Relaxed structures: Mg2AgAuO4

In Mg2AgAuO4, every O atom was replaced by S or Se. Each began in the structure of Mg2AgAuO4, and the atoms and the lattice relaxed within its symmetry.

Mg2AgAuO4 (Cmmm), relaxed in PBEsol (GPAW):
{"group": "Cmmm", "cell": {"a": 5.635, "b": 11.207, "c": 3.001}, "sites": [["Ag", "2b", 0, 0.5, 0], ["Au", "2a", 0, 0, 0], ["Mg", "4f", 0.25, 0.25, 0.5], ["O", "4i", 0, 0.1856, 0], ["O", "4j", 0, 0.3808, 0.5]]}

Mg2AgAuS4 (Cmmm), relaxed in PBEsol (GPAW):
{"group": "Cmmm", "cell": {"a": 6.69, "b": 13.202, "c": 3.629}, "sites": [["Ag", "2b", 0, 0.5, 0], ["Au", "2a", 0, 0, 0], ["Mg", "4f", 0.25, 0.25, 0.5], ["S", "4i", 0, 0.1773, 0], ["S", "4j", 0, 0.3876, 0.5]]}

Mg2AgAuSe4 (Cmmm), relaxed in PBEsol (GPAW):
{"group": "Cmmm", "cell": {"a": 7.031, "b": 13.831, "c": 3.827}, "sites": [["Ag", "2b", 0, 0.5, 0], ["Au", "2a", 0, 0, 0], ["Mg", "4f", 0.25, 0.25, 0.5], ["Se", "4i", 0, 0.1775, 0], ["Se", "4j", 0, 0.3873, 0.5]]}
